Relaxed structures: ZrO2

A uniaxial stress strained ZrO2 along [001]. Positive strain is tensile. The atoms and the rest of the lattice relaxed, so that the only stress is the imposed one.

ZrO2 (I41/amd), relaxed in WC (ABINIT):
{"group": "I4_1/amd", "origin": 2, "cell": {"a": 3.998, "c": 10.656}, "sites": [["O", "8e", 0, 0.25, 0.0763], ["Zr", "4a", 0, 0.25, 0.875]]}

ZrO2 (I41/amd), -1.5% uniaxial strain along [001], relaxed in PBEsol (VASP):
{"group": "I4_1/amd", "origin": 2, "cell": {"a": 4.02, "c": 10.501}, "sites": [["O", "8e", 0, 0.25, 0.0781], ["Zr", "4a", 0, 0.25, 0.875]]}

ZrO2 (I41/amd), -1.5% uniaxial strain along [001], relaxed in WC (ABINIT):
{"group": "I4_1/amd", "origin": 2, "cell": {"a": 4.018, "c": 10.496}, "sites": [["O", "8e", 0, 0.25, 0.0781], ["Zr", "4a", 0, 0.25, 0.875]]}

ZrO2 (I41/amd), -1.5% uniaxial strain along [001], relaxed in r2SCAN (VASP):
{"group": "I4_1/amd", "origin": 2, "cell": {"a": 4.033, "c": 10.543}, "sites": [["O", "8e", 0, 0.25, 0.0781], ["Zr", "4a", 0, 0.25, 0.875]]}

ZrO2 (I41/amd), -1.5% uniaxial strain along [001], relaxed in LDA (CP2K):
{"group": "I4_1/amd", "origin": 2, "cell": {"a": 3.984, "c": 10.441}, "sites": [["O", "8e", 0, 0.25, 0.0778], ["Zr", "4a", 0, 0.25, 0.875]]}

ZrO2 (I41/amd), +1.5% uniaxial strain along [001], relaxed in PBEsol (VASP):
{"group": "I4_1/amd", "origin": 2, "cell": {"a": 3.981, "c": 10.821}, "sites": [["O", "8e", 0, 0.25, 0.0747], ["Zr", "4a", 0, 0.25, 0.875]]}

ZrO2 (I41/amd), +1.5% uniaxial strain along [001], relaxed in WC (ABINIT):
{"group": "I4_1/amd", "origin": 2, "cell": {"a": 3.979, "c": 10.816}, "sites": [["O", "8e", 0, 0.25, 0.0747], ["Zr", "4a", 0, 0.25, 0.875]]}

ZrO2 (I41/amd), +1.5% uniaxial strain along [001], relaxed in r2SCAN (VASP):
{"group": "I4_1/amd", "origin": 2, "cell": {"a": 3.994, "c": 10.864}, "sites": [["O", "8e", 0, 0.25, 0.0747], ["Zr", "4a", 0, 0.25, 0.875]]}

ZrO2 (I41/amd), +1.5% uniaxial strain along [001], relaxed in LDA (CP2K):
{"group": "I4_1/amd", "origin": 2, "cell": {"a": 3.945, "c": 10.759}, "sites": [["O", "8e", 0, 0.25, 0.0742], ["Zr", "4a", 0, 0.25, 0.875]]}

ZrO2 (I41/amd), +3% uniaxial strain along [001], relaxed in PBEsol (VASP):
{"group": "I4_1/amd", "origin": 2, "cell": {"a": 3.962, "c": 10.981}, "sites": [["O", "8e", 0, 0.25, 0.0731], ["Zr", "4a", 0, 0.25, 0.875]]}

ZrO2 (I41/amd), +3% uniaxial strain along [001], relaxed in WC (ABINIT):
{"group": "I4_1/amd", "origin": 2, "cell": {"a": 3.959, "c": 10.975}, "sites": [["O", "8e", 0, 0.25, 0.0732], ["Zr", "4a", 0, 0.25, 0.875]]}

ZrO2 (I41/amd), +3% uniaxial strain along [001], relaxed in r2SCAN (VASP):
{"group": "I4_1/amd", "origin": 2, "cell": {"a": 3.975, "c": 11.024}, "sites": [["O", "8e", 0, 0.25, 0.0732], ["Zr", "4a", 0, 0.25, 0.875]]}

ZrO2 (I41/amd), +3% uniaxial strain along [001], relaxed in LDA (CP2K):
{"group": "I4_1/amd", "origin": 2, "cell": {"a": 3.926, "c": 10.918}, "sites": [["O", "8e", 0, 0.25, 0.0727], ["Zr", "4a", 0, 0.25, 0.875]]}

ZrO2 (I41/amd), +3% uniaxial strain along [001], other dimensions held, relaxed in PBEsol (VASP):
{"group": "I4_1/amd", "origin": 2, "cell": {"a": 4.001, "c": 10.981}, "sites": [["O", "8e", 0, 0.25, 0.0735], ["Zr", "4a", 0, 0.25, 0.875]]}

ZrO2 (I41/amd), +3% uniaxial strain along [001], other dimensions held, relaxed in WC (ABINIT):
{"group": "I4_1/amd", "origin": 2, "cell": {"a": 3.998, "c": 10.975}, "sites": [["O", "8e", 0, 0.25, 0.0735], ["Zr", "4a", 0, 0.25, 0.875]]}

ZrO2 (I41/amd), +3% uniaxial strain along [001], other dimensions held, relaxed in r2SCAN (VASP):
{"group": "I4_1/amd", "origin": 2, "cell": {"a": 4.014, "c": 11.024}, "sites": [["O", "8e", 0, 0.25, 0.0735], ["Zr", "4a", 0, 0.25, 0.875]]}

ZrO2 (I41/amd), +3% uniaxial strain along [001], other dimensions held, relaxed in LDA (CP2K):
{"group": "I4_1/amd", "origin": 2, "cell": {"a": 3.965, "c": 10.918}, "sites": [["O", "8e", 0, 0.25, 0.073], ["Zr", "4a", 0, 0.25, 0.875]]}
